Relaxed structures: Ti2W

In Ti2W, one Ti atom in 36 was replaced by Nb or Ta. All runs used one cell of 54 atoms, in which the atoms and the lattice relaxed.

Ti2W (P-3m1), relaxed in HSE12s:
{"group": "P-3m1", "cell": {"a": 4.481, "c": 2.804}, "sites": [["Ti", "2d", "1/3", "2/3", 0.2889], ["W", "1a", 0, 0, 0]]}

Ti2W (P-3m1), relaxed in HSE06:
{"group": "P-3m1", "cell": {"a": 4.482, "c": 2.802}, "sites": [["Ti", "2d", "1/3", "2/3", 0.2889], ["W", "1a", 0, 0, 0]]}

Nb substituting for Ti in Ti2W (P-3m1), 1 in 36, relaxed in r2SCAN:
{"group": "R3m", "cell": {"a": 13.473, "c": 16.816}, "sites": [["Nb", "3a", 0, 0, 0.9392], ["Ti", "3a", 0, 0, 0.1041], ["Ti", "3a", 0, 0, 0.2721], ["Ti", "3a", 0, 0, 0.4379], ["Ti", "3a", 0, 0, 0.6049], ["Ti", "3a", 0, 0, 0.772], ["Ti", "9b", 0.2207, 0.4414, 0.5052], ["Ti", "9b", 0.2217, 0.1109, 0.3396], ["Ti", "9b", 0.2219, 0.4439, 0.8392], ["Ti", "9b", 0.222, 0.4441, 0.1728], ["Ti", "9b", 0.2222, 0.4443, 0.6725], ["Ti", "9b", 0.2222, 0.1111, 0.6728], ["Ti", "18c", 0.0003, 0.3335, 0.938], ["Ti", "18c", 0.0004, 0.3335, 0.1041], ["W", "9b", 0.11, 0.555, 0.7241], ["W", "9b", 0.1103, 0.2207, 0.889], ["W", "9b", 0.1107, 0.2214, 0.5561], ["W", "9b", 0.1109, 0.2217, 0.2219], ["W", "9b", 0.111, 0.222, 0.7232], ["W", "9b", 0.111, 0.5555, 0.0561]]}

Nb substituting for Ti in Ti2W (P-3m1), 1 in 36, relaxed in PBEsol:
{"group": "R3m", "cell": {"a": 13.361, "c": 16.637}, "sites": [["Nb", "3a", 0, 0, 0.9398], ["Ti", "3a", 0, 0, 0.1051], ["Ti", "3a", 0, 0, 0.2723], ["Ti", "3a", 0, 0, 0.4383], ["Ti", "3a", 0, 0, 0.6051], ["Ti", "3a", 0, 0, 0.772], ["Ti", "9b", 0.2209, 0.4417, 0.5049], ["Ti", "9b", 0.2219, 0.111, 0.3393], ["Ti", "9b", 0.2221, 0.4442, 0.8391], ["Ti", "9b", 0.2221, 0.4442, 0.6724], ["Ti", "9b", 0.2221, 0.4442, 0.1725], ["Ti", "9b", 0.2222, 0.4444, 0.3391], ["Ti", "18c", 0.0001, 0.3334, 0.9384], ["Ti", "18c", 0.0003, 0.3334, 0.1047], ["W", "9b", 0.11, 0.555, 0.7236], ["W", "9b", 0.1106, 0.2211, 0.889], ["W", "9b", 0.1108, 0.2215, 0.5557], ["W", "9b", 0.111, 0.2219, 0.2221], ["W", "9b", 0.111, 0.2219, 0.7228], ["W", "9b", 0.1111, 0.5555, 0.0558]]}

Nb substituting for Ti in Ti2W (P-3m1), 1 in 36, relaxed in r2SCAN+SOC:
{"group": "R3m", "cell": {"a": 13.468, "c": 16.812}, "sites": [["Nb", "3a", 0, 0, 0.9395], ["Ti", "3a", 0, 0, 0.1045], ["Ti", "3a", 0, 0, 0.2724], ["Ti", "3a", 0, 0, 0.4382], ["Ti", "3a", 0, 0, 0.6052], ["Ti", "3a", 0, 0, 0.7722], ["Ti", "9b", 0.2207, 0.4414, 0.505], ["Ti", "9b", 0.2217, 0.1109, 0.3394], ["Ti", "9b", 0.222, 0.444, 0.839], ["Ti", "9b", 0.2221, 0.4441, 0.1726], ["Ti", "9b", 0.2222, 0.1111, 0.6726], ["Ti", "9b", 0.2222, 0.4444, 0.6723], ["Ti", "18c", 0.0002, 0.3335, 0.9383], ["Ti", "18c", 0.0004, 0.3335, 0.1043], ["W", "9b", 0.11, 0.555, 0.724], ["W", "9b", 0.1103, 0.2207, 0.8889], ["W", "9b", 0.1107, 0.2215, 0.5559], ["W", "9b", 0.1109, 0.2217, 0.2218], ["W", "9b", 0.111, 0.222, 0.7231], ["W", "9b", 0.111, 0.5555, 0.0561]]}

Nb substituting for Ti in Ti2W (P-3m1), 1 in 36, relaxed in HSE12s (doubtful: the cells may differ in a second way, such as a distortion that only some of them made, so their differences needn't come from the stated change):
{"group": "R3m", "cell": {"a": 13.439, "c": 16.848}, "sites": [["Nb", "3a", 0, 0, 0.9383], ["Ti", "3a", 0, 0, 0.1019], ["Ti", "3a", 0, 0, 0.2708], ["Ti", "3a", 0, 0, 0.436], ["Ti", "3a", 0, 0, 0.6035], ["Ti", "3a", 0, 0, 0.7715], ["Ti", "9b", 0.2203, 0.4406, 0.5059], ["Ti", "9b", 0.2215, 0.1108, 0.3405], ["Ti", "9b", 0.2216, 0.4433, 0.8396], ["Ti", "9b", 0.222, 0.4439, 0.1737], ["Ti", "9b", 0.2221, 0.1111, 0.6735], ["Ti", "9b", 0.2221, 0.1111, 0.0062], ["Ti", "18c", 0.0005, 0.3338, 0.9365], ["Ti", "18c", 0.0007, 0.3336, 0.1021], ["W", "9b", 0.11, 0.22, 0.8889], ["W", "9b", 0.1102, 0.5551, 0.7257], ["W", "9b", 0.1107, 0.2214, 0.5574], ["W", "9b", 0.1108, 0.2216, 0.2219], ["W", "9b", 0.111, 0.222, 0.7249], ["W", "9b", 0.111, 0.5555, 0.0573]]}

Nb substituting for Ti in Ti2W (P-3m1), 1 in 36, relaxed in HSE06 (doubtful: the cells may differ in a second way, such as a distortion that only some of them made, so their differences needn't come from the stated change):
{"group": "R3m", "cell": {"a": 13.434, "c": 16.881}, "sites": [["Nb", "3a", 0, 0, 0.9389], ["Ti", "3a", 0, 0, 0.1021], ["Ti", "3a", 0, 0, 0.2707], ["Ti", "3a", 0, 0, 0.4353], ["Ti", "3a", 0, 0, 0.6037], ["Ti", "3a", 0, 0, 0.7698], ["Ti", "9b", 0.2205, 0.441, 0.5053], ["Ti", "9b", 0.2214, 0.1107, 0.34], ["Ti", "9b", 0.2218, 0.4437, 0.8399], ["Ti", "9b", 0.222, 0.444, 0.1738], ["Ti", "9b", 0.2221, 0.111, 0.0059], ["Ti", "9b", 0.2222, 0.1111, 0.6735], ["Ti", "18c", 0, 0.3326, 0.2699], ["Ti", "18c", 0.0007, 0.3334, 0.1014], ["W", "9b", 0.1101, 0.2202, 0.8886], ["W", "9b", 0.1105, 0.5553, 0.7269], ["W", "9b", 0.1108, 0.2216, 0.5561], ["W", "9b", 0.1109, 0.5554, 0.0599], ["W", "9b", 0.1109, 0.2218, 0.2207], ["W", "9b", 0.111, 0.222, 0.7265]]}

Ta substituting for Ti in Ti2W (P-3m1), 1 in 36, relaxed in r2SCAN:
{"group": "R3m", "cell": {"a": 13.471, "c": 16.824}, "sites": [["Ta", "3a", 0, 0, 0.939], ["Ti", "3a", 0, 0, 0.1049], ["Ti", "3a", 0, 0, 0.2723], ["Ti", "3a", 0, 0, 0.4379], ["Ti", "3a", 0, 0, 0.6046], ["Ti", "3a", 0, 0, 0.7713], ["Ti", "9b", 0.2215, 0.4429, 0.506], ["Ti", "9b", 0.2218, 0.4437, 0.6729], ["Ti", "9b", 0.2219, 0.4439, 0.8395], ["Ti", "9b", 0.222, 0.4441, 0.1729], ["Ti", "9b", 0.2222, 0.1111, 0.3398], ["Ti", "9b", 0.2222, 0.4444, 0.3395], ["Ti", "18c", 0.0001, 0.3331, 0.2714], ["Ti", "18c", 0.0003, 0.3335, 0.1044], ["W", "9b", 0.1106, 0.2211, 0.8887], ["W", "9b", 0.1109, 0.2218, 0.2218], ["W", "9b", 0.1109, 0.2219, 0.5556], ["W", "9b", 0.1109, 0.5555, 0.7235], ["W", "9b", 0.111, 0.222, 0.7224], ["W", "9b", 0.1111, 0.5556, 0.0558]]}

Ta substituting for Ti in Ti2W (P-3m1), 1 in 36, relaxed in PBEsol:
{"group": "R3m", "cell": {"a": 13.36, "c": 16.644}, "sites": [["Ta", "3a", 0, 0, 0.9396], ["Ti", "3a", 0, 0, 0.1056], ["Ti", "3a", 0, 0, 0.2725], ["Ti", "3a", 0, 0, 0.4384], ["Ti", "3a", 0, 0, 0.6049], ["Ti", "3a", 0, 0, 0.7714], ["Ti", "9b", 0.2215, 0.4429, 0.5055], ["Ti", "9b", 0.2217, 0.4435, 0.6727], ["Ti", "9b", 0.2221, 0.4442, 0.1726], ["Ti", "9b", 0.2221, 0.4442, 0.8393], ["Ti", "9b", 0.2222, 0.4443, 0.3392], ["Ti", "9b", 0.2222, 0.1111, 0.3394], ["Ti", "18c", 0.0001, 0.3336, 0.9384], ["Ti", "18c", 0.0003, 0.3334, 0.1048], ["W", "9b", 0.1108, 0.2216, 0.8888], ["W", "9b", 0.1109, 0.5554, 0.7232], ["W", "9b", 0.1109, 0.2219, 0.5554], ["W", "9b", 0.111, 0.2219, 0.7223], ["W", "9b", 0.111, 0.222, 0.222], ["W", "9b", 0.1111, 0.5555, 0.0557]]}

Ta substituting for Ti in Ti2W (P-3m1), 1 in 36, relaxed in r2SCAN+SOC:
{"group": "R3m", "cell": {"a": 13.467, "c": 16.819}, "sites": [["Ta", "3a", 0, 0, 0.9395], ["Ti", "3a", 0, 0, 0.1053], ["Ti", "3a", 0, 0, 0.2726], ["Ti", "3a", 0, 0, 0.4382], ["Ti", "3a", 0, 0, 0.6049], ["Ti", "3a", 0, 0, 0.7716], ["Ti", "9b", 0.2216, 0.4431, 0.5058], ["Ti", "9b", 0.2218, 0.4436, 0.6727], ["Ti", "9b", 0.222, 0.444, 0.8393], ["Ti", "9b", 0.2221, 0.4441, 0.1726], ["Ti", "9b", 0.2222, 0.4444, 0.0062], ["Ti", "9b", 0.2222, 0.4444, 0.3393], ["Ti", "18c", 0.0002, 0.3331, 0.2716], ["Ti", "18c", 0.0003, 0.3334, 0.1046], ["W", "9b", 0.1106, 0.2213, 0.8887], ["W", "9b", 0.1109, 0.2219, 0.2217], ["W", "9b", 0.111, 0.2219, 0.5554], ["W", "9b", 0.111, 0.222, 0.7224], ["W", "9b", 0.1111, 0.2222, 0.3891], ["W", "9b", 0.1111, 0.2222, 0.0568]]}

Ta substituting for Ti in Ti2W (P-3m1), 1 in 36, relaxed in HSE12s (doubtful: the cells may differ in a second way, such as a distortion that only some of them made, so their differences needn't come from the stated change):
{"group": "R3m", "cell": {"a": 13.441, "c": 16.854}, "sites": [["Ta", "3a", 0, 0, 0.938], ["Ti", "3a", 0, 0, 0.1032], ["Ti", "3a", 0, 0, 0.2716], ["Ti", "3a", 0, 0, 0.4363], ["Ti", "3a", 0, 0, 0.6032], ["Ti", "3a", 0, 0, 0.7705], ["Ti", "9b", 0.2212, 0.4425, 0.507], ["Ti", "9b", 0.2217, 0.4433, 0.8403], ["Ti", "9b", 0.2218, 0.4436, 0.6736], ["Ti", "9b", 0.222, 0.444, 0.1738], ["Ti", "9b", 0.2222, 0.4444, 0.0074], ["Ti", "9b", 0.2222, 0.4444, 0.3403], ["Ti", "18c", 0.0001, 0.333, 0.2701], ["Ti", "18c", 0.0004, 0.3335, 0.1028], ["W", "9b", 0.1106, 0.2211, 0.8883], ["W", "9b", 0.1109, 0.2218, 0.2216], ["W", "9b", 0.1109, 0.2218, 0.5563], ["W", "9b", 0.111, 0.222, 0.7233], ["W", "9b", 0.1111, 0.5555, 0.7251], ["W", "9b", 0.1111, 0.5555, 0.0563]]}
